Monoclinic Ca4Rh2Zn3 from first principles

The starting structure is a calculated one from the Alexandria database (agm005618818).

Structure relaxed by r2SCAN in the program VASP. Relaxed separately: PBEsol (VASP) and the machine-learned potential PET-OMat-S.

Computing times, on virtual CPUs of a shared Intel Xeon server
Method | k-points | One run
r2SCAN (VASP) | 9×5×9 | not given
r2SCAN (GPAW) | 9×5×9 | 2 h on 8 CPUs
PBEsol (VASP) | 9×5×9 | not given
PET-OMat-S | n/a | under 1 s on 1 CPU
PBEsol+DMFT (w2dynamics) | 10×6×10 | not given
One run is the wall time to compute the 9-atom cell from scratch, at fixed geometry with those k-points, plus any analysis of its bands, orbitals and charges, which differs between methods. DMFT's k-points and times are for primitive cells, which can have fewer atoms, and one run covers its bands and all the iterations of its loop.

The density of states is a broadened average over interpolated bands, and can be 20% or more from the value at the Fermi level itself.

The crystal is monoclinic (C2/m). Its primitive cell in POSCAR format:
Ca4Rh2Zn3
1.0
0 3.9882 0
-2.3887 0 6.6768
7.8942 -1.9941 -0.0073
Ca Zn Rh
4 3 2
Direct
0.2295 0.1862 0.459
0.7705 0.8138 0.541
0.4274 0.6348 0.8547
0.5726 0.3652 0.1453
0 0 0
0.0984 0.7367 0.1967
0.9016 0.2633 0.8033
0.4063 0.0493 0.8126
0.5937 0.9507 0.1874

Property | Method and value
Formation energy (eV/atom) | r2SCAN gives −0.406, PBEsol gives −0.355, PET-OMat-S gives −0.389
Volume per atom (Å³) | r2SCAN gives 23.35, PBEsol gives 22.64, PET-OMat-S gives 23.83
Bulk modulus (GPa) | PET-OMat-S gives 40
Density of states at E_F (states/eV per atom) | r2SCAN gives 0.48, PBEsol gives 0.52

It has no band gap in r2SCAN. Dynamical mean-field theory (PBEsol+DMFT in w2dynamics; U = 4.5 eV and J = 0.67 eV on Rh d) describes the paramagnet at 600 K. Such results depend on U and J. The paramagnet is a Fermi liquid. It has a mass enhancement of 1.0 and no large unscreened d moment.

At 0 K, PET-OMat-S finds no imaginary vibration in a supercell of 18 atoms.